BaSrZrSnO6 (P42/mmc)

BaSrZrSnO6 was built from BaSrZrSnO6 (F-43m) by rearranging the Zr and Sn atoms into a pattern of space group P42/mmc.

How was it computed?
PBEsol: plane-wave DFT (VASP), gave the structure
HSE06@PBE: hybrid DFT (GPAW), at the PBEsol geometry
MACE-MPA-0: machine-learned potential, relaxed for itself

Computing times, on virtual CPUs of a shared server
Method | k-points | One run
PBEsol (VASP) | 4×4×3 | not given
HSE06@PBE (GPAW) | 2×2×2 | 4.7 min on 6 CPUs
MACE-MPA-0 | n/a | under 1 s on 1 CPU
One run is the wall time to compute the 20-atom cell from scratch, at fixed geometry with those k-points, plus any analysis of its bands, orbitals and charges, which differs between methods.

A machine-learned potential finds that this structure, once disturbed, distorts and gains at least 10 meV per atom.

What does the calculation predict?
Method | Band gap (eV) | Formation energy (eV/atom) | Volume per atom (Å³) | Bulk modulus (GPa)
PBEsol | 3.52 | −2.877 | 14.05 | n/a
HSE06@PBE | 5.40 | n/a | n/a | n/a
MACE-MPA-0 | n/a | −2.853 | 14.68 | 142

In PBEsol the gap is nearly direct in this ordered cell; the valence edge is mainly O p; the conduction edge is mainly Sn s and Zr d.

What is known of its stability?
At 0 K, MACE-MPA-0 finds it unstable, with imaginary vibration at the zone centre (down to 133i cm⁻¹). In PBEsol another ordering, of space group F-43m, lies 8 meV/atom lower.

Where are the atoms?
Tetragonal, P42/mmc (No. 131), with a = 5.820 Å, c = 8.292 Å
O 8n (0.249, 0.249, 1/4), 2b (1/2, 1/2, 0), 2a (0, 0, 0)
Sr 2c (0, 1/2, 0)
Zr 2f (1/2, 1/2, 1/4)
Sn 2e (0, 0, 1/4)
Ba 2d (1/2, 0, 0)

Zr has 6 O at 2.07 Å; Sn has 6 O at 2.05 to 2.07 Å.